Relaxed structures: HfCrSi

Films of HfCrSi with (010) faces were cut to different thicknesses. Each has the bulk's composition, and bare surfaces. The in-plane lattice was held at the bulk's, and all atoms relaxed.

The (010) surface of HfCrSi (Pnma), 3.4 Å film, relaxed in r2SCAN:
12
Lattice="7.8365 0 0 0 6.6879 0 0 0 14.705" pbc="T T F"
Si 1.023 1.555 6.296
Si 2.895 4.899 6.296
Cr 3.558 0.505 6.63
Cr 0.36 3.849 6.63
Hf 6.447 0.424 6.75
Hf 5.308 3.768 6.75
Hf 2.529 2.92 7.955
Hf 1.39 6.264 7.955
Cr 7.476 2.839 8.075
Cr 4.278 6.183 8.075
Si 4.942 1.789 8.409
Si 6.813 5.133 8.409

The (010) surface of HfCrSi (Pnma), 3.4 Å film, relaxed in PBEsol:
12
Lattice="7.7912 0 0 0 6.6576 0 0 0 14.705" pbc="T T F"
Si 1.051 1.556 6.3
Si 2.845 4.885 6.3
Cr 3.544 0.513 6.636
Cr 0.352 3.842 6.636
Hf 6.433 0.411 6.735
Hf 5.254 3.739 6.735
Hf 2.537 2.918 7.97
Hf 1.358 6.247 7.97
Cr 7.44 2.816 8.069
Cr 4.247 6.144 8.069
Si 4.946 1.772 8.405
Si 6.74 5.101 8.405

The (010) surface of HfCrSi (Pnma), 5.1 Å film, spin-polarized, relaxed in r2SCAN (doubtful):
18
Lattice="7.8365 0 0 0 6.6879 0 0 0 16.41" pbc="T T F"
Cr 3.437 0.872 6.33
Si 0.989 1.731 6.345
Cr 0.482 4.216 6.33
Si 2.929 5.075 6.345
Hf 6.51 0.288 6.529
Hf 5.245 3.632 6.529
Si 4.918 1.581 8.205
Cr 7.311 2.424 8.205
Hf 2.581 3.097 8.205
Si 6.837 4.925 8.205
Cr 4.444 5.768 8.205
Hf 1.338 6.44 8.205
Hf 6.51 0.288 9.881
Hf 5.245 3.632 9.881
Cr 3.437 0.872 10.08
Si 0.989 1.731 10.065
Cr 0.482 4.216 10.08
Si 2.929 5.075 10.065

The (010) surface of HfCrSi (Pnma), 5.1 Å film, spin-polarized, relaxed in PBEsol (doubtful):
18
Lattice="7.7912 0 0 0 6.6576 0 0 0 16.41" pbc="T T F"
Si 1.093 1.728 6.38
Si 2.802 5.057 6.38
Hf 6.484 0.365 6.575
Cr 3.415 0.742 6.614
Hf 5.203 3.694 6.575
Cr 0.48 4.071 6.614
Si 4.932 1.657 8.205
Cr 7.3 2.434 8.205
Hf 2.607 3.067 8.205
Si 6.755 4.986 8.205
Cr 4.387 5.762 8.205
Hf 1.289 6.396 8.205
Hf 6.484 0.365 9.835
Cr 3.415 0.742 9.796
Hf 5.203 3.694 9.835
Cr 0.48 4.071 9.796
Si 1.093 1.728 10.03
Si 2.802 5.057 10.03

The (010) surface of HfCrSi (Pnma), 6.8 Å film, relaxed in r2SCAN:
24
Lattice="7.8365 0 0 0 6.6879 0 0 0 18.115" pbc="T T F"
Si 1.074 1.666 6.296
Si 2.844 5.01 6.296
Hf 6.493 0.412 6.559
Hf 5.262 3.756 6.559
Cr 3.518 0.555 6.733
Cr 0.4 3.898 6.733
Hf 2.571 3.032 8.095
Hf 1.347 6.376 8.095
Si 4.974 1.694 8.222
Cr 7.373 2.508 8.189
Si 6.781 5.038 8.222
Cr 4.382 5.851 8.189
Cr 3.455 0.836 9.926
Si 1.056 1.65 9.893
Cr 0.464 4.18 9.926
Si 2.862 4.993 9.893
Hf 6.489 0.312 10.02
Hf 5.266 3.656 10.02
Cr 7.436 2.789 11.382
Cr 4.319 6.133 11.382
Hf 2.575 2.932 11.556
Hf 1.344 6.276 11.556
Si 4.992 1.678 11.819
Si 6.763 5.022 11.819

The (010) surface of HfCrSi (Pnma), 6.8 Å film, relaxed in PBEsol:
24
Lattice="7.7912 0 0 0 6.6576 0 0 0 18.115" pbc="T T F"
Si 1.086 1.662 6.305
Si 2.809 4.991 6.305
Hf 6.46 0.388 6.559
Hf 5.227 3.717 6.559
Cr 3.506 0.561 6.744
Cr 0.39 3.89 6.744
Hf 2.571 3.021 8.1
Hf 1.325 6.349 8.1
Si 4.962 1.678 8.235
Cr 7.336 2.495 8.186
Si 6.725 5.007 8.235
Cr 4.35 5.824 8.186
Cr 3.441 0.834 9.929
Si 1.066 1.65 9.88
Cr 0.455 4.163 9.929
Si 2.829 4.979 9.88
Hf 6.466 0.308 10.015
Hf 5.221 3.637 10.015
Cr 7.401 2.768 11.371
Cr 4.286 6.097 11.371
Hf 2.564 2.941 11.556
Hf 1.331 6.269 11.556
Si 4.982 1.667 11.81
Si 6.705 4.995 11.81
